Relaxed structures: TaMo3S5Se3

Biaxial strain was applied to TaMo3S5Se3 in the (0001) plane. Positive strain is tensile. The atoms and the rest of the lattice relaxed, so that the only stress is the imposed one.

TaMo3S5Se3 (P3m1), spin-polarized, relaxed in r2SCAN+D3(BJ) (VASP):
{"group": "P3m1", "cell": {"a": 3.258, "c": 25.078}, "sites": [["Mo", "1b", "1/3", "2/3", 0.3737], ["Mo", "1c", "2/3", "1/3", 0.1212], ["Mo", "1c", "2/3", "1/3", 0.625], ["S", "1b", "1/3", "2/3", 0.061], ["S", "1c", "2/3", "1/3", 0.3128], ["S", "1c", "2/3", "1/3", 0.4346], ["S", "1c", "2/3", "1/3", 0.8148], ["S", "1c", "2/3", "1/3", 0.9406], ["Se", "1b", "1/3", "2/3", 0.1884], ["Se", "1b", "1/3", "2/3", 0.5584], ["Se", "1b", "1/3", "2/3", 0.6917], ["Ta", "1b", "1/3", "2/3", 0.8778]]}

TaMo3S5Se3 (P3m1), +1% biaxial strain in the (0001) plane, spin-polarized, relaxed in r2SCAN+D3(BJ) (VASP):
{"group": "P3m1", "cell": {"a": 3.291, "c": 24.981}, "sites": [["Mo", "1b", "1/3", "2/3", 0.3737], ["Mo", "1c", "2/3", "1/3", 0.1213], ["Mo", "1c", "2/3", "1/3", 0.625], ["S", "1b", "1/3", "2/3", 0.0613], ["S", "1c", "2/3", "1/3", 0.313], ["S", "1c", "2/3", "1/3", 0.4345], ["S", "1c", "2/3", "1/3", 0.815], ["S", "1c", "2/3", "1/3", 0.9404], ["Se", "1b", "1/3", "2/3", 0.1883], ["Se", "1b", "1/3", "2/3", 0.5585], ["Se", "1b", "1/3", "2/3", 0.6914], ["Ta", "1b", "1/3", "2/3", 0.8777]]}

TaMo3S5Se3 (P3m1), +1% biaxial strain in the (0001) plane, spin-polarized, relaxed in rev-vdW-DF2 (VASP):
{"group": "P3m1", "cell": {"a": 3.288, "c": 24.958}, "sites": [["Mo", "1b", "1/3", "2/3", 0.3738], ["Mo", "1c", "2/3", "1/3", 0.1212], ["Mo", "1c", "2/3", "1/3", 0.625], ["S", "1b", "1/3", "2/3", 0.0606], ["S", "1c", "2/3", "1/3", 0.3124], ["S", "1c", "2/3", "1/3", 0.4351], ["S", "1c", "2/3", "1/3", 0.8143], ["S", "1c", "2/3", "1/3", 0.9408], ["Se", "1b", "1/3", "2/3", 0.1891], ["Se", "1b", "1/3", "2/3", 0.5577], ["Se", "1b", "1/3", "2/3", 0.6924], ["Ta", "1b", "1/3", "2/3", 0.8776]]}

TaMo3S5Se3 (P3m1), +2% biaxial strain in the (0001) plane, spin-polarized, relaxed in r2SCAN+D3(BJ) (VASP):
{"group": "P3m1", "cell": {"a": 3.323, "c": 24.893}, "sites": [["Mo", "1b", "1/3", "2/3", 0.3737], ["Mo", "1c", "2/3", "1/3", 0.1214], ["Mo", "1c", "2/3", "1/3", 0.6249], ["S", "1b", "1/3", "2/3", 0.0616], ["S", "1c", "2/3", "1/3", 0.3131], ["S", "1c", "2/3", "1/3", 0.4343], ["S", "1c", "2/3", "1/3", 0.8151], ["S", "1c", "2/3", "1/3", 0.9402], ["Se", "1b", "1/3", "2/3", 0.1882], ["Se", "1b", "1/3", "2/3", 0.5586], ["Se", "1b", "1/3", "2/3", 0.6911], ["Ta", "1b", "1/3", "2/3", 0.8777]]}

TaMo3S5Se3 (P3m1), +2% biaxial strain in the (0001) plane, spin-polarized, relaxed in rev-vdW-DF2 (VASP):
{"group": "P3m1", "cell": {"a": 3.32, "c": 24.861}, "sites": [["Mo", "1b", "1/3", "2/3", 0.3738], ["Mo", "1c", "2/3", "1/3", 0.1214], ["Mo", "1c", "2/3", "1/3", 0.6248], ["S", "1b", "1/3", "2/3", 0.0609], ["S", "1c", "2/3", "1/3", 0.3126], ["S", "1c", "2/3", "1/3", 0.435], ["S", "1c", "2/3", "1/3", 0.8145], ["S", "1c", "2/3", "1/3", 0.9406], ["Se", "1b", "1/3", "2/3", 0.1891], ["Se", "1b", "1/3", "2/3", 0.5577], ["Se", "1b", "1/3", "2/3", 0.692], ["Ta", "1b", "1/3", "2/3", 0.8776]]}

TaMo3S5Se3 (P3m1), +3% biaxial strain in the (0001) plane, spin-polarized, relaxed in r2SCAN+D3(BJ) (VASP):
{"group": "P3m1", "cell": {"a": 3.356, "c": 24.812}, "sites": [["Mo", "1b", "1/3", "2/3", 0.3737], ["Mo", "1c", "2/3", "1/3", 0.1215], ["Mo", "1c", "2/3", "1/3", 0.6248], ["S", "1b", "1/3", "2/3", 0.0619], ["S", "1c", "2/3", "1/3", 0.3133], ["S", "1c", "2/3", "1/3", 0.4342], ["S", "1c", "2/3", "1/3", 0.8153], ["S", "1c", "2/3", "1/3", 0.94], ["Se", "1b", "1/3", "2/3", 0.1881], ["Se", "1b", "1/3", "2/3", 0.5588], ["Se", "1b", "1/3", "2/3", 0.6908], ["Ta", "1b", "1/3", "2/3", 0.8777]]}

TaMo3S5Se3 (P3m1), +3% biaxial strain in the (0001) plane, spin-polarized, relaxed in rev-vdW-DF2 (VASP):
{"group": "P3m1", "cell": {"a": 3.353, "c": 24.769}, "sites": [["Mo", "1b", "1/3", "2/3", 0.3739], ["Mo", "1c", "2/3", "1/3", 0.1215], ["Mo", "1c", "2/3", "1/3", 0.6246], ["S", "1b", "1/3", "2/3", 0.0612], ["S", "1c", "2/3", "1/3", 0.3128], ["S", "1c", "2/3", "1/3", 0.435], ["S", "1c", "2/3", "1/3", 0.8146], ["S", "1c", "2/3", "1/3", 0.9403], ["Se", "1b", "1/3", "2/3", 0.189], ["Se", "1b", "1/3", "2/3", 0.5578], ["Se", "1b", "1/3", "2/3", 0.6917], ["Ta", "1b", "1/3", "2/3", 0.8775]]}

TaMo3S5Se3 (P3m1), +3% biaxial strain in the (0001) plane, other dimensions held, spin-polarized, relaxed in r2SCAN+D3(BJ) (VASP):
{"group": "P3m1", "cell": {"a": 3.356, "c": 25.078}, "sites": [["Mo", "1b", "1/3", "2/3", 0.3738], ["Mo", "1c", "2/3", "1/3", 0.1214], ["Mo", "1c", "2/3", "1/3", 0.6249], ["S", "1b", "1/3", "2/3", 0.0623], ["S", "1c", "2/3", "1/3", 0.3139], ["S", "1c", "2/3", "1/3", 0.4336], ["S", "1c", "2/3", "1/3", 0.8159], ["S", "1c", "2/3", "1/3", 0.9393], ["Se", "1b", "1/3", "2/3", 0.1874], ["Se", "1b", "1/3", "2/3", 0.5595], ["Se", "1b", "1/3", "2/3", 0.6903], ["Ta", "1b", "1/3", "2/3", 0.8777]]}

TaMo3S5Se3 (P3m1), +3% biaxial strain in the (0001) plane, other dimensions held, spin-polarized, relaxed in rev-vdW-DF2 (VASP):
{"group": "P3m1", "cell": {"a": 3.353, "c": 25.058}, "sites": [["Mo", "1b", "1/3", "2/3", 0.3739], ["Mo", "1c", "2/3", "1/3", 0.1213], ["Mo", "1c", "2/3", "1/3", 0.6249], ["S", "1b", "1/3", "2/3", 0.0617], ["S", "1c", "2/3", "1/3", 0.3135], ["S", "1c", "2/3", "1/3", 0.4344], ["S", "1c", "2/3", "1/3", 0.8152], ["S", "1c", "2/3", "1/3", 0.9396], ["Se", "1b", "1/3", "2/3", 0.1881], ["Se", "1b", "1/3", "2/3", 0.5587], ["Se", "1b", "1/3", "2/3", 0.6912], ["Ta", "1b", "1/3", "2/3", 0.8774]]}
